Relaxed structures: GaAl7N8

In GaAl7N8, every Ga atom was replaced by B, Sc or In. Each began in the structure of GaAl7N8, and the atoms and the lattice relaxed within its symmetry.

GaAl7N8 (Cm), relaxed in PBEsol (VASP):
{"group": "Cm", "cell": {"a": 10.029, "b": 6.242, "c": 5.406, "beta": 90.01}, "sites": [["Al", "2a", 0.0008, 0.5, 0.168], ["Al", "2a", 0.2497, 0.5, 0.8334], ["Al", "2a", 0.4984, 0.5, 0.167], ["Al", "4b", 0.2498, 0.2506, 0.3331], ["Al", "4b", 0.4997, 0.2505, 0.6658], ["Ga", "2a", 0.2505, 0, 0.8339], ["N", "2a", 0.1881, 0, 0.1742], ["N", "2a", 0.191, 0.5, 0.1661], ["N", "2a", 0.4401, 0.5, 0.833], ["N", "2a", 0.4449, 0, 0.8341], ["N", "4b", 0.1891, 0.2548, 0.6632], ["N", "4b", 0.4397, 0.2494, 0.3331]]}

BAl7N8 (Cm), relaxed in PBEsol (VASP):
{"group": "Cm", "cell": {"a": 9.779, "b": 6.103, "c": 5.273, "beta": 90.08}, "sites": [["Al", "2a", 0.0056, 0, 0.1598], ["Al", "2a", 0.2483, 0.5, 0.8386], ["Al", "2a", 0.4934, 0, 0.1635], ["Al", "4b", 0.2505, 0.2448, 0.3326], ["Al", "4b", 0.4982, 0.2531, 0.6712], ["B", "2a", 0.2529, 0, 0.8326], ["N", "2a", 0.1861, 0.5, 0.1746], ["N", "2a", 0.2008, 0, 0.1263], ["N", "2a", 0.4225, 0, 0.8291], ["N", "2a", 0.4365, 0.5, 0.8355], ["N", "4b", 0.1951, 0.2234, 0.6825], ["N", "4b", 0.4431, 0.2536, 0.3337]]}

ScAl7N8 (Cm), relaxed in PBEsol (VASP):
{"group": "Cm", "cell": {"a": 9.992, "b": 6.346, "c": 5.49, "beta": 90.07}, "sites": [["Al", "2a", 0.0015, 0.5, 0.1662], ["Al", "2a", 0.2522, 0.5, 0.8301], ["Al", "2a", 0.4966, 0.5, 0.174], ["Al", "4b", 0.2489, 0.2536, 0.334], ["Al", "4b", 0.4996, 0.245, 0.6628], ["N", "2a", 0.1855, 0, 0.1972], ["N", "2a", 0.1941, 0.5, 0.16], ["N", "2a", 0.4468, 0, 0.8354], ["N", "2a", 0.4482, 0.5, 0.8322], ["N", "4b", 0.1889, 0.2684, 0.6555], ["N", "4b", 0.4399, 0.2477, 0.3321], ["Sc", "2a", 0.2401, 0, 0.8361]]}

InAl7N8 (Cm), relaxed in PBEsol (VASP):
{"group": "Cm", "cell": {"a": 10.171, "b": 6.328, "c": 5.478, "beta": 90.14}, "sites": [["Al", "2a", 0.0044, 0.5, 0.1693], ["Al", "2a", 0.2502, 0.5, 0.8303], ["Al", "2a", 0.4948, 0.5, 0.1712], ["Al", "4b", 0.0008, 0.2517, 0.6624], ["Al", "4b", 0.2495, 0.2532, 0.3336], ["In", "2a", 0.2488, 0, 0.838], ["N", "2a", 0.1811, 0, 0.202], ["N", "2a", 0.1937, 0.5, 0.1617], ["N", "2a", 0.4422, 0.5, 0.8313], ["N", "2a", 0.4564, 0, 0.8361], ["N", "4b", 0.186, 0.2708, 0.6521], ["N", "4b", 0.4379, 0.247, 0.332]]}

InAl7N8 (Cm), held on the lattice of GaAl7N8, relaxed in PBEsol (VASP):
{"group": "Cm", "cell": {"a": 10.029, "b": 6.242, "c": 5.406, "beta": 90.01}, "sites": [["Al", "2a", 0.0047, 0.5, 0.1696], ["Al", "2a", 0.2504, 0.5, 0.8303], ["Al", "2a", 0.4942, 0.5, 0.1709], ["Al", "4b", 0.0005, 0.2514, 0.6621], ["Al", "4b", 0.2495, 0.2531, 0.3332], ["In", "2a", 0.2488, 0, 0.8386], ["N", "2a", 0.1805, 0, 0.2029], ["N", "2a", 0.1942, 0.5, 0.1616], ["N", "2a", 0.4423, 0.5, 0.8311], ["N", "2a", 0.4569, 0, 0.8365], ["N", "4b", 0.186, 0.2709, 0.652], ["N", "4b", 0.4379, 0.2467, 0.3318]]}
